Relaxed structures: In2GaAs2Sb

In In2GaAs2Sb, every As atom was replaced by N or P. Each began in the structure of In2GaAs2Sb, and the atoms and the lattice relaxed within its symmetry.

In2GaP2Sb (I4mm), held on the lattice of In2GaAs2Sb, relaxed in PBE:
{"group": "I4mm", "cell": {"a": 4.124, "c": 17.216}, "sites": [["Ga", "2a", 0, 0, 0.5125], ["In", "2a", 0, 0, 0.1555], ["In", "2a", 0, 0, 0.8446], ["P", "2a", 0, 0, 0.0002], ["P", "2a", 0, 0, 0.6555], ["Sb", "2a", 0, 0, 0.3317]]}
